Relaxed structures: In2SeS

Sheets with different numbers of (0001) layers were taken from layered In2SeS, stacked as in the bulk. Indices refer to the conventional cell of the ordered crystal (R3m). Each sheet stands free in vacuum, and its atoms and in-plane lattice relaxed.

A sheet of In2SeS (R3m), 2 layers, relaxed in PBE+D3(BJ) (GPAW):
8
Lattice="3.9407 0 0 -1.9703 3.4127 0 0 0 26.4358" pbc="T T F"
Se 0 0 6.477
In 0 2.275 7.815
In 0 2.275 10.602
S 0 0 11.748
Se 0 2.275 14.686
In 1.97 1.138 16.017
In 1.97 1.138 18.804
S 0 2.275 19.956

A sheet of In2SeS (R3m), 4 layers, relaxed in PBE+D3(BJ) (GPAW):
16
Lattice="3.9441 0 0 -1.972 3.4157 0 0 0 42.7914" pbc="T T F"
Se 0 0 6.487
In 0 2.277 7.822
In 0 2.277 10.609
S 0 0 11.753
Se 0 2.277 14.68
In 1.972 1.139 16.007
In 1.972 1.139 18.792
S 0 2.277 19.935
Se 1.972 1.139 22.854
In 0 0 24.181
In 0 0 26.966
S 1.972 1.139 28.108
Se 0 0 31.038
In 0 2.277 32.366
In 0 2.277 35.153
S 0 0 36.302
